Relaxed structures: Ag

Superlattices of Ag and Au were built with (11-20) interfaces. Each has n planes of Ag and then n of Au, and n was varied. Each stands free: its atoms and lattice relaxed, so the two kinds of layer share one in-plane lattice. The two pure crystals are given unstrained, in the same structure.

Ag (P63/mmc), relaxed in r2SCAN-L (VASP):
{"group": "P6_3/mmc", "cell": {"a": 2.931, "c": 4.772}, "sites": [["Ag", "2c", "1/3", "2/3", 0.25]]}

Ag (P63/mmc), relaxed in HISS (our DFT code):
{"group": "P6_3/mmc", "cell": {"a": 2.912, "c": 4.839}, "sites": [["Ag", "2c", "1/3", "2/3", 0.25]]}

AgAu (Pmma), 1 + 1 superlattice, relaxed in r2SCAN (our DFT code):
{"group": "Pmma", "cell": {"a": 4.814, "b": 2.851, "c": 5.077}, "sites": [["Ag", "2f", 0.25, 0.5, 0.1619], ["Au", "2e", 0.25, 0, 0.6637]]}

AgAu (Pmma), 1 + 1 superlattice, relaxed in PBEsol (our DFT code):
{"group": "Pmma", "cell": {"a": 4.746, "b": 2.831, "c": 5.004}, "sites": [["Ag", "2f", 0.25, 0.5, 0.1627], ["Au", "2e", 0.25, 0, 0.6636]]}

AgAu (Pmma), 1 + 1 superlattice, relaxed in r2SCAN-L (VASP):
{"group": "Pmma", "cell": {"a": 4.823, "b": 2.917, "c": 5.091}, "sites": [["Ag", "2f", 0.25, 0.5, 0.1647], ["Au", "2e", 0.25, 0, 0.6666]]}

AgAu (Pmma), 1 + 1 superlattice, relaxed in HISS (our DFT code):
{"group": "Pmma", "cell": {"a": 4.821, "b": 2.877, "c": 5.067}, "sites": [["Ag", "2f", 0.25, 0.5, 0.1643], ["Au", "2e", 0.25, 0, 0.6638]]}

AgAu (Pmma), 1 + 1 superlattice, relaxed in HSE06 (our DFT code):
{"group": "Pmma", "cell": {"a": 4.823, "b": 2.88, "c": 5.065}, "sites": [["Ag", "2f", 0.25, 0.5, 0.1646], ["Au", "2e", 0.25, 0, 0.6643]]}

AgAu (Pmma), 1 + 1 superlattice, relaxed in LDA (SIESTA):
{"group": "Pmma", "cell": {"a": 4.715, "b": 2.82, "c": 4.967}, "sites": [["Ag", "2f", 0.25, 0.5, 0.1631], ["Au", "2e", 0.25, 0, 0.6645]]}

AgAu (Pbcm), 2 + 2 superlattice, relaxed in r2SCAN (our DFT code):
{"group": "Pbcm", "cell": {"a": 5.839, "b": 5.022, "c": 4.763}, "sites": [["Ag", "4d", 0.1255, 0.0821, 0.25], ["Au", "4d", 0.3726, 0.5847, 0.25]]}

AgAu (Pbcm), 2 + 2 superlattice, relaxed in PBEsol (our DFT code):
{"group": "Pbcm", "cell": {"a": 5.769, "b": 4.953, "c": 4.716}, "sites": [["Ag", "4d", 0.1252, 0.0828, 0.25], ["Au", "4d", 0.3737, 0.5853, 0.25]]}

AgAu (Pmma), 3 + 3 superlattice, relaxed in r2SCAN (our DFT code):
{"group": "Pmma", "cell": {"a": 4.774, "b": 8.805, "c": 4.984}, "sites": [["Ag", "2e", 0.25, 0, 0.3289], ["Ag", "4k", 0.25, 0.166, 0.8324], ["Au", "2f", 0.25, 0.5, 0.8389], ["Au", "4k", 0.25, 0.3307, 0.3362]]}

AgAu (Pmma), 3 + 3 superlattice, relaxed in PBEsol (our DFT code):
{"group": "Pmma", "cell": {"a": 4.724, "b": 8.665, "c": 4.939}, "sites": [["Ag", "2e", 0.25, 0, 0.3318], ["Ag", "4k", 0.25, 0.1659, 0.8342], ["Au", "2f", 0.25, 0.5, 0.8387], ["Au", "4k", 0.25, 0.3312, 0.337]]}

Au (P63/mmc), relaxed in r2SCAN-L (VASP):
{"group": "P6_3/mmc", "cell": {"a": 2.94, "c": 4.85}, "sites": [["Au", "2c", "1/3", "2/3", 0.25]]}

Au (P63/mmc), relaxed in HISS (our DFT code):
{"group": "P6_3/mmc", "cell": {"a": 2.898, "c": 4.82}, "sites": [["Au", "2c", "1/3", "2/3", 0.25]]}

Au (P63/mmc), relaxed in HSE06 (our DFT code):
{"group": "P6_3/mmc", "cell": {"a": 2.9, "c": 4.825}, "sites": [["Au", "2c", "1/3", "2/3", 0.25]]}
